Crystal record: ScV5Si5 (C2/m)

The starting structure is Materials Project mp-1219499.

Method
VASP relaxed the atoms and the lattice in PBE, with PBE PAW potentials (Si, Sc_sv, V_pv), a 520 eV cutoff, Gaussian smearing of 0.1 eV and 6×4×6 k-points along the computed cell's own vectors. The spins are collinear and spin–orbit coupling is left out, so no moment has an orbital part. An atom's moment is the part within a sphere round it, so the atoms' moments needn't add up to the cell's.

Computing times, on virtual CPUs of a shared Intel Xeon server
Method | k-points | Work | Runs | Total CPU time
PBE (VASP) | 6×4×6 | 1 cell of 22 atoms, relaxed | 4 | 12 h
A total includes any relaxation, mostly from another method's geometry, and further runs for band edges, spin states, other properties or references, whose cells and meshes can differ.

The PBE formation energy is against the pure elements, each relaxed by the same method, and has no fitted corrections. In a test on known compounds, such values lay typically 0.05 eV per atom from measured enthalpies, and over 0.18 in one case of ten. It doesn't show whether the crystal is stable against other compounds.

Results
Net spin moment of the 22-atom cell: PBE gives 0.00 μB
Formation energy: PBE gives −0.613 eV/atom
Volume: PBE gives 13.77 Å³ per atom

In PBE the state given has no atom with a moment of 0.1 μB or more, and no gap or one of under 0.1 eV. Its spins started with sizes of 2.5 μB on V. The crystal was first relaxed from a start with parallel spins, and two other patterns of signs were then tried at that geometry. Both ended with much the same moments as the first. An order that wasn't tried may lie lower. The relaxation kept the symmetry of the atoms and their starting spins. Any distortions of under 0.02 Å were then averaged out.

Structure
The crystal is monoclinic (C2/m). Its 22-atom cell in JSON:
{"lattice_angstrom": [[0.0, 4.9305, 0.0], [-3.2365, 0.0, 6.8837], [8.9279, -2.4653, -0.002]], "species": ["Si", "Si", "Si", "Si", "Si", "Si", "Si", "Si", "Si", "Si", "Sc", "Sc", "V", "V", "V", "V", "V", "V", "V", "V", "V", "V"], "fractional": [[0.2117, 0.4106, 0.4234], [0.7883, 0.5894, 0.5766], [0.2838, 0.9929, 0.5677], [0.7162, 0.0071, 0.4323], [0.2461, 0.0, 0.0], [0.7539, 0.0, 0.0], [0.4368, 0.5205, 0.8736], [0.5632, 0.4795, 0.1264], [0.0642, 0.6526, 0.1284], [0.9358, 0.3474, 0.8716], [0.3572, 0.7446, 0.7145], [0.6428, 0.2554, 0.2855], [0.9402, 0.6885, 0.3774], [0.5628, 0.3115, 0.6226], [0.0598, 0.3115, 0.6226], [0.4372, 0.6885, 0.3774], [0.0632, 0.3193, 0.1264], [0.9368, 0.6807, 0.8736], [0.4352, 0.1898, 0.8704], [0.5648, 0.8102, 0.1296], [0.1413, 0.022, 0.2826], [0.8587, 0.978, 0.7174]]}

Spin moments in μB, in the same order of atoms:
PBE: 0.00 0.00 0.00 0.00 0.00 0.00 0.00 0.00 0.00 0.00 0.00 0.00 0.00 0.00 0.00 0.00 0.00 0.00 0.00 0.00 0.00 0.00